Relaxed structures: ZrVMnOs

In ZrVMnOs, every Zr atom was replaced by Sc or Hf. Each began in the structure of ZrVMnOs, and the atoms and the lattice relaxed within its symmetry.

ScVMnOs (F-43m), spin-polarized, relaxed in PBE (Quantum ESPRESSO) (doubtful):
{"group": "F-43m", "cell": {"a": 6.144}, "sites": [["Mn", "4b", 0, 0, 0.5], ["Os", "4a", 0, 0, 0], ["Sc", "4c", 0.25, 0.25, 0.25], ["V", "4d", 0.25, 0.25, 0.75]]}
